Cu3TlS6 (Cmmm)

This crystal was modelled from Cu3InO6 (Cmmm) by replacing O by S, then replacing In by Tl.

Method
Structure relaxed by PBEsol in the program VASP. Relaxed separately: the machine-learned potential MACE-MPA-0, r2SCAN (VASP) and MS-B86bl (VASP).

Computing times, on virtual CPUs of a shared Intel Xeon server
Method | k-points | One run
PBEsol (VASP) | 5×5×9 | not given
r2SCAN (VASP) | 5×5×9 | not given
MS-B86bl (VASP) | 5×5×9 | not given
MACE-MPA-0 | n/a | under 1 s on 1 CPU
PBEsol+DMFT (w2dynamics) | 10×6×6 | 11 min on 8 CPUs
One run is the wall time to compute the 10-atom cell from scratch, at fixed geometry with those k-points, plus any analysis of its bands, orbitals and charges, which differs between methods. DMFT's k-points and times are for primitive cells, which can have fewer atoms, and one run covers its bands and all the iterations of its loop.

A machine-learned potential finds that this structure, once disturbed, distorts and gains at least 62 meV per atom. The formation energy's elemental references include the S8 molecule. MS-B86bl is a meta-GGA “made simple”, meant for molecules on metals. The density of states is a broadened average over interpolated bands, and can be 20% or more from the value at the Fermi level itself.

Structure
{"space_group": "Cmmm (No. 65)", "abc_angstrom": [9.421, 10.268, 3.757], "angles": [90, 90, 90], "sites": [["S", "4j", 0, 0.3194, 0.5], ["S", "8p", 0.1996, 0.113, 0], ["Cu", "2a", 0, 0, 0], ["Cu", "4f", 0.25, 0.25, 0.5], ["Tl", "2b", 0, 0.5, 0]]}

Stability
At 0 K, MACE-MPA-0 finds it unstable against strain. In PBEsol it is unstable against its elements.

Properties
Property | PBEsol | MACE-MPA-0 | r2SCAN | MS-B86bl
Formation energy (eV/atom) | 0.026 | 0.019 | −0.003 | 0.213
Volume per atom (Å³) | 18.17 | 19.32 | 19.02 | 19.38
Density of states at E_F (states/eV per atom) | 0.75 | n/a | 0.66 | 0.68

It has no band gap in PBEsol, and the states at the Fermi level are mainly S p and Cu d. The hybrid HSE06 in the program VASP has no result, as it failed a test of convergence. Dynamical mean-field theory (PBEsol+DMFT in w2dynamics; U = 9.4 eV and J = 0.98 eV on Cu d; a static U of 3 eV on S p) describes the paramagnet at 600 K. Such results depend on U and J, and some true Mott insulators stay metals. The paramagnet is a Fermi liquid. It has a mass enhancement of 1.0 and no large unscreened d moment.